Relaxed structures: Mg4Pd3

One point defect at a time was put into Mg4Pd3: Mg vacancy (next to 7 Mg and 7 Pd); Pd-on-Mg antisite (next to 7 Mg and 7 Pd); Pd vacancy. The perfect cell has 28 atoms. Its lattice was held, and the atoms relaxed.

Mg4Pd3 (R-3), relaxed in SOGGA (VASP):
{"group": "R-3", "cell": {"a": 11.894, "c": 5.51}, "sites": [["Mg", "3a", 0, 0, 0], ["Mg", "3b", 0, 0, 0.5], ["Mg", "18f", 0.0509, 0.801, 0.1754], ["Pd", "18f", 0.0504, 0.8168, 0.6775]]}

A neutral Pd-on-Mg antisite (next to 7 Mg and 7 Pd) in Mg4Pd3 (R-3), 28-atom cell, relaxed in r2SCAN (our DFT code):
28
Lattice="5.9797 -3.4524 3.6956 -5.9797 -3.4524 3.6956 0 -6.9048 -3.6956" pbc="T T T"
Mg -0.009 -6.911 -0.934
Pd 1.673 -8.82 0.09
Pd -2.455 -7.337 0.124
Pd 0.756 -4.519 0.07
Mg -1.02 -9.521 0.778
Mg -5.065 -7.77 0.934
Mg 2.681 -6.389 0.878
Mg 3.308 -10.968 1.044
Mg -1.867 -4.738 0.958
Mg 1.847 -2.072 0.972
Pd -0.722 -2.386 1.736
Pd -3.53 -9.858 1.835
Pd 4.301 -8.475 1.794
Mg -0.058 -6.908 1.836
Pd 0.741 -11.328 1.872
Pd -4.308 -5.385 1.921
Pd 3.547 -3.969 1.932
Mg 5.11 -6.049 2.697
Pd -3.367 -2.897 2.742
Mg -1.793 -11.764 2.753
Mg 1.801 -8.957 2.819
Mg -2.72 -7.455 2.847
Mg 0.906 -4.309 2.807
Pd -0.799 -9.299 3.591
Pd 2.478 -6.378 3.569
Pd -1.665 -5.075 3.632
Mg -5.816 -3.45 3.664
Mg 0.067 -6.894 4.624

A neutral Pd-on-Mg antisite (next to 7 Mg and 7 Pd) in Mg4Pd3 (R-3), 28-atom cell, relaxed in PBEsol (our DFT code):
28
Lattice="5.9585 -3.4401 3.6803 -5.9585 -3.4401 3.6803 0 -6.8802 -3.6803" pbc="T T T"
Mg -0.01 -6.89 -0.93
Pd 1.673 -8.79 0.086
Pd -2.452 -7.322 0.117
Pd 0.749 -4.5 0.064
Mg -1.013 -9.489 0.777
Mg -5.048 -7.741 0.931
Mg 2.67 -6.365 0.873
Mg 3.297 -10.926 1.04
Mg -1.859 -4.724 0.951
Mg 1.837 -2.064 0.969
Pd -0.725 -2.385 1.735
Pd -3.517 -9.818 1.82
Pd 4.28 -8.444 1.793
Mg -0.06 -6.885 1.829
Pd 0.744 -11.29 1.866
Pd -4.285 -5.359 1.914
Pd 3.531 -3.959 1.919
Mg -1.787 -11.721 2.74
Mg 5.092 -6.025 2.686
Pd -3.349 -2.888 2.727
Mg 1.794 -8.923 2.809
Mg -2.712 -7.429 2.835
Mg 0.901 -4.295 2.795
Pd -0.794 -9.269 3.58
Pd 2.475 -6.349 3.563
Pd -1.669 -5.053 3.621
Mg -5.791 -3.436 3.649
Mg 0.069 -6.867 4.606

A neutral Pd-on-Mg antisite (next to 7 Mg and 7 Pd) in Mg4Pd3 (R-3), 28-atom cell, relaxed in SOGGA (VASP):
28
Lattice="5.947 -3.4335 3.6735 -5.947 -3.4335 3.6735 0 -6.867 -3.6735" pbc="T T T"
Mg -0.008 -6.878 -0.93
Pd 1.675 -8.777 0.079
Pd -2.458 -7.323 0.101
Pd 0.754 -4.486 0.058
Mg -0.997 -9.466 0.788
Mg -5.04 -7.728 0.932
Mg 2.662 -6.353 0.874
Mg -1.847 -4.732 0.941
Mg 3.298 -10.895 1.029
Mg 1.821 -2.057 0.965
Pd -0.742 -2.394 1.747
Pd -3.5 -9.797 1.813
Pd 4.27 -8.42 1.794
Mg -0.054 -6.874 1.825
Pd 0.756 -11.272 1.864
Pd -4.272 -5.344 1.904
Pd 3.512 -3.951 1.907
Mg -1.781 -11.699 2.731
Mg 5.083 -6.006 2.688
Pd -3.345 -2.888 2.724
Mg 1.789 -8.904 2.804
Mg -2.7 -7.409 2.824
Mg 0.897 -4.294 2.791
Pd -0.794 -9.257 3.585
Pd 2.479 -6.338 3.576
Pd -1.678 -5.026 3.616
Mg -5.787 -3.423 3.64
Mg 0.061 -6.851 4.596

A neutral Pd vacancy in Mg4Pd3 (R-3), 28-atom cell, relaxed in r2SCAN (our DFT code):
27
Lattice="5.9797 -3.4524 3.6956 -5.9797 -3.4524 3.6956 0 -6.9048 -3.6956" pbc="T T T"
Mg 0.128 -6.873 -0.962
Pd -2.397 -7.366 0.042
Pd 1.68 -8.831 0.109
Pd 0.789 -4.487 0.099
Mg -0.902 -9.502 0.881
Mg 2.696 -6.377 0.904
Mg -1.786 -4.802 0.884
Mg 1.762 -2.08 0.945
Mg 3.229 -10.906 1.003
Mg -5.034 -7.777 0.976
Pd 4.347 -8.48 1.727
Mg -0.001 -6.928 1.799
Pd -0.807 -2.338 1.815
Pd -4.249 -5.358 1.934
Pd 3.488 -3.95 1.919
Pd 0.731 -11.432 1.965
Mg -1.896 -11.678 2.683
Mg 5.102 -6.061 2.72
Mg 1.831 -8.962 2.837
Mg -2.676 -7.499 2.808
Mg 0.871 -4.32 2.83
Mg -3.319 -2.924 2.766
Pd 2.495 -6.385 3.639
Pd -1.682 -5.045 3.613
Mg 5.803 -3.433 3.628
Pd -0.753 -9.328 3.652
Mg 0.025 -6.926 4.59

A neutral Pd vacancy in Mg4Pd3 (R-3), 28-atom cell, relaxed in PBEsol (our DFT code):
27
Lattice="5.9585 -3.4401 3.6803 -5.9585 -3.4401 3.6803 0 -6.8802 -3.6803" pbc="T T T"
Mg 0.15 -6.84 -0.965
Pd -2.37 -7.335 0.032
Pd 1.669 -8.804 0.112
Pd 0.785 -4.457 0.1
Mg -0.909 -9.474 0.881
Mg 2.687 -6.356 0.901
Mg -1.777 -4.779 0.878
Mg 1.754 -2.064 0.942
Mg 3.215 -10.866 0.999
Mg -5.004 -7.755 0.974
Pd 4.33 -8.45 1.724
Mg -0.005 -6.904 1.788
Pd -0.803 -2.328 1.814
Pd -4.223 -5.343 1.92
Pd 3.47 -3.939 1.907
Pd 0.718 -11.391 1.952
Mg -1.905 -11.628 2.668
Mg 5.085 -6.034 2.709
Mg 1.827 -8.931 2.827
Mg -2.667 -7.488 2.794
Mg 0.862 -4.305 2.82
Mg -3.309 -2.912 2.762
Pd -0.741 -9.31 3.644
Pd 2.486 -6.355 3.63
Pd -1.683 -5.042 3.596
Mg 5.774 -3.406 3.611
Mg 0.025 -6.91 4.57

A neutral Pd vacancy in Mg4Pd3 (R-3), 28-atom cell, relaxed in SOGGA (VASP):
27
Lattice="5.947 -3.4335 3.6735 -5.947 -3.4335 3.6735 0 -6.867 -3.6735" pbc="T T T"
Mg 0.165 -6.821 -0.968
Pd -2.359 -7.313 0.02
Pd 1.661 -8.799 0.112
Pd 0.787 -4.431 0.099
Mg -0.916 -9.455 0.883
Mg 2.678 -6.345 0.9
Mg -1.768 -4.77 0.877
Mg 1.747 -2.046 0.939
Mg 3.211 -10.845 0.996
Mg -4.985 -7.75 0.972
Pd 4.318 -8.426 1.729
Mg -0.006 -6.892 1.783
Pd -0.806 -2.328 1.821
Pd 0.715 -11.363 1.94
Pd -4.208 -5.343 1.909
Pd 3.453 -3.929 1.895
Mg -1.909 -11.602 2.662
Mg 5.076 -6.014 2.707
Mg 1.822 -8.912 2.82
Mg -2.657 -7.485 2.785
Mg 0.858 -4.302 2.813
Mg -3.308 -2.909 2.766
Pd -0.733 -9.306 3.649
Pd 2.487 -6.343 3.632
Pd -1.68 -5.039 3.59
Mg 5.756 -3.391 3.602
Mg 0.026 -6.902 4.562
